Computed properties of W3Mo6MnCr2 (Imm2)

W3Mo6MnCr2 was built from WMo2Cr (F-43m) by replacing 33.3% of the Cr by Mn in an ordered pattern.

The geometry is from r2SCAN (500 eV cutoff) under symmetry constraints. Values from the hybrid HSE06 and PBEsol follow a separate relaxation.

Computing times, on virtual CPUs of a shared AMD EPYC server
Method | k-points | One run
r2SCAN | 8×8×8 | 2.3 min on 2 CPUs
PBEsol | 8×8×8 | 2.6 min on 1 CPU
r2SCAN+rVV10 | 8×8×8 | 97 s on 2 CPUs
HSE06 | 8×8×8 | 93 s on 16 CPUs
One run is the wall time to compute the 12-atom cell from scratch, at fixed geometry with those k-points, plus any analysis of its bands, orbitals and charges, which differs between methods.

The properties listed below are for a state with no moment on Cr or Mn. The formation energy's elemental references include antiferromagnetic fcc Mn. HSE06 tends to make a metal's bands too wide and its moments too large, so a GGA is often nearer to measurement. The density of states is a broadened average over interpolated bands, and can be 20% or more from the value at the Fermi level itself.

The crystal is orthorhombic (Imm2). Its primitive cell in POSCAR format:
W3Mo6MnCr2
1.0
2.1789 -2.1789 -3.0814
-4.3553 -4.3553 0
-2.1781 6.5334 -3.0786
Mn Cr Mo W
1 2 6 3
Direct
0.8333 0.0838 0.6667
0.1664 0.4164 0.3329
0.5002 0.7502 0.0004
0.6661 0.1669 0.3321
0.0006 0.5014 0.0012
0.3333 0.8312 0.6667
0.499 0.249 0.9979
0.8333 0.5832 0.6667
0.1677 0.9177 0.3354
0.0001 0.0001 0.0003
0.3333 0.3336 0.6667
0.6665 0.6665 0.3331

Formation energy (eV/atom): r2SCAN gives 0.144, HSE06 gives 0.390, PBEsol gives 0.062
Volume per atom (Å³): r2SCAN gives 14.61, HSE06 gives 14.46, PBEsol gives 14.36
Density of states within 0.4 eV of E_F (states/eV per atom): r2SCAN gives 0.64, HSE06 gives 0.41, PBEsol gives 0.76

It has no band gap in r2SCAN. It has none in HSE06 either.

At 0 K, r2SCAN finds no imaginary vibration at the zone centre. In r2SCAN it is unstable against its elements.